Relaxed structures: MgNi2O4

In MgNi2O4, the spins of the Ni atoms were started parallel, alternating in sign from one plane of Ni to the next, or absent. Indices refer to the conventional cell of the ordered crystal (I41/a). On the cubic axes of the simpler crystal in which Mg and Ni aren't told apart, (001) is of the type {100} and (110) is of the type {100}. The atoms, the lattice and the sizes of the moments relaxed in each state.

MgNi2O4 (I41/a), spins ferromagnetic, relaxed in PBEsol (VASP):
{"group": "I4_1/a", "origin": 2, "cell": {"a": 5.841, "c": 8.072}, "sites": [["Mg", "4a", 0, 0.25, 0.125], ["Ni", "8d", 0, 0, 0.5], ["O", "16f", 0.0241, 0.0239, 0.7336]]}

MgNi2O4 (I41/a), spins alternating (001) planes, relaxed in PBEsol (VASP):
{"group": "I4_1/a", "origin": 2, "cell": {"a": 5.853, "c": 8.043}, "sites": [["Mg", "4a", 0, 0.25, 0.125], ["Ni", "8d", 0, 0, 0.5], ["O", "16f", 0.0261, 0.4762, 0.7338]]}

MgNi2O4 (started in I41/a), spins alternating (110) planes, relaxed in PBEsol (VASP):
{"group": "C2/c", "cell": {"a": 8.254, "b": 8.064, "c": 5.845, "beta": 134.91}, "sites": [["Mg", "4e", 0, 0.3749, 0.75], ["Ni", "4a", 0, 0, 0], ["Ni", "4d", 0.25, 0.25, 0.5], ["O", "8f", 0.0264, 0.2332, 0.0494], ["O", "8f", 0.2266, 0.0168, 0.5018]]}

MgNi2O4 (I41/a), no spin, relaxed in PBEsol (VASP):
{"group": "I4_1/a", "origin": 2, "cell": {"a": 5.781, "c": 8.192}, "sites": [["Mg", "4b", 0, 0.25, 0.625], ["Ni", "8c", 0, 0, 0], ["O", "16f", 0.0002, 0.028, 0.2358]]}
